Crystal record: ZnMnPd6 (P4/mmm)

ZnMnPd6 was built from MgFePd6 (P4/mmm) by replacing Mg by Zn, then replacing Fe by Mn.

The geometry is from r2SCAN (VASP, 500 eV cutoff) under symmetry constraints. Values from PBEsol (VASP), the machine-learned potential MACE-MPA-0 and optPBE-vdW (VASP) follow a separate relaxation.

Computing times, on virtual CPUs of a shared AMD EPYC server
Method | k-points | One run
r2SCAN (VASP) | 10×10×5 | not given
r2SCAN (GPAW) | 10×10×5 | 17 min on 8 CPUs
PBEsol (VASP) | 10×10×5 | not given
optPBE-vdW (VASP) | 10×10×5 | not given
MACE-MPA-0 | n/a | under 1 s on 1 CPU
PBEsol+DMFT (w2dynamics) | 10×10×6 | not given
One run is the wall time to compute the 8-atom cell from scratch, at fixed geometry with those k-points, plus any analysis of its bands, orbitals and charges, which differs between methods. DMFT's k-points and times are for primitive cells, which can have fewer atoms, and one run covers its bands and all the iterations of its loop.

r2SCAN tends to overstate a metal's moments. The formation energy's elemental references include antiferromagnetic fcc Mn. optPBE-vdW is a nonlocal van der Waals functional whose exchange was fitted to molecular dimers. The density of states is a broadened average over interpolated bands, and can be 20% or more from the value at the Fermi level itself. Bulk ZnMnPd6 was computed with parallel spins. At its relaxed geometry under PBEsol, one antiparallel start ends about 80 meV per magnetic atom higher, and no other order was tried. That test may not hold for r2SCAN, which finds much larger moments.

{"space_group": "P4/mmm (No. 123)", "abc_angstrom": [3.89, 3.89, 7.79], "angles": [90, 90, 90], "sites": [["Zn", "1a", 0, 0, 0], ["Mn", "1b", 0, 0, 0.5], ["Pd", "1c", 0.5, 0.5, 0], ["Pd", "1d", 0.5, 0.5, 0.5], ["Pd", "4i", 0, 0.5, 0.2483]]}

At 0 K, MACE-MPA-0 finds no imaginary vibration in a supercell of 32 atoms.

Property | r2SCAN | PBEsol | MACE-MPA-0 | optPBE-vdW
Formation energy (eV/atom) | −0.348 | −0.251 | −0.288 | −0.260
Spin moment per atom (μB) | 0.63 | 0.50 | n/a | 0.53
Volume per atom (Å³) | 14.74 | 14.22 | 15.25 | 15.16
Bulk modulus (GPa) | n/a | n/a | 138 | n/a
Density of states at E_F (states/eV per atom) | 0.92 | 1.01 | n/a | 1.05

It has no band gap in r2SCAN, and the states at the Fermi level are mainly Pd d. Dynamical mean-field theory (PBEsol+DMFT in w2dynamics; U = 6 eV and J = 0.76 eV on Mn d; U = 5.1 eV and J = 0.7 eV on Pd d) describes the paramagnet at 600 K. Such results depend on U and J. The paramagnet is a metal whose carriers scatter off the localised d electrons of Mn, so no mass enhancement is given. It has unscreened d moments of up to 4.1 μB.